Computed properties of NbIr2Al (P4/mmm)

This crystal was derived from NbRu2Al (P4/mmm; itself made from RuAl by substitution) by replacing Ru by Ir.

The geometry is from PBEsol (VASP, 450 eV cutoff) under symmetry constraints. Values from the machine-learned potential PET-OMAD-S and LDA (GPAW) follow a separate relaxation.

Computing times, on virtual CPUs of a shared Intel Xeon server
Method | k-points | One run
PBEsol (VASP) | 11×11×6 | not given
LDA (GPAW) | 11×11×6 | 76 s on 2 CPUs
SCAN (VASP) | 11×11×6 | not given
PET-OMAD-S | n/a | under 1 s on 1 CPU
One run is the wall time to compute the 4-atom cell from scratch, at fixed geometry with those k-points, plus any analysis of its bands, orbitals and charges, which differs between methods.

The cell's proportions changed by 24% as it relaxed. The thermal expansion is from quasi-harmonic theory to first order, for the perfect crystal. Against 85 measured crystals, PBEsol's mean coefficient was typically 8% off in insulators and 12% in metals, mostly too low, and one time in ten a quarter off or more. The phonons were computed in supercells, with k-meshes of their own and a smearing of 0.3 eV. The learned potential's expansion is only a rough guide: typically 10% off PBEsol's, and at times a third or more. A metal's electrons add a small part, which the learned potential leaves out. The heat capacity is that of harmonic phonons and any free electrons at the static lattice, with the work of expansion. Against 97 measured crystals, PBEsol's heat capacity was typically 1.5% off, and one time in ten 5% or more.

The crystal is tetragonal, P4/mmm (No. 123), with a = 2.878 Å, c = 6.989 Å. Its sites are Al 1b (0, 0, 1/2); Nb 1a (0, 0, 0); Ir 2h (1/2, 1/2, 0.272).

Formation energy (eV/atom): PBEsol gives −0.807, PET-OMAD-S gives −0.758, LDA gives −0.789
Volume per atom (Å³): PBEsol gives 14.47, PET-OMAD-S gives 14.48, LDA gives 14.18
Mean linear thermal expansion coefficient at 300 K (10⁻⁶/K): PBEsol gives 7.00, PET-OMAD-S gives 8.05
Heat capacity at constant pressure at 300 K (J/(K·mol of atoms)): PBEsol gives 23.6, PET-OMAD-S gives 23.4

It has no band gap in PBEsol, and the states at the Fermi level are mainly Ir d and Nb d.

At 0 K, PBEsol finds no imaginary vibration at the zone centre.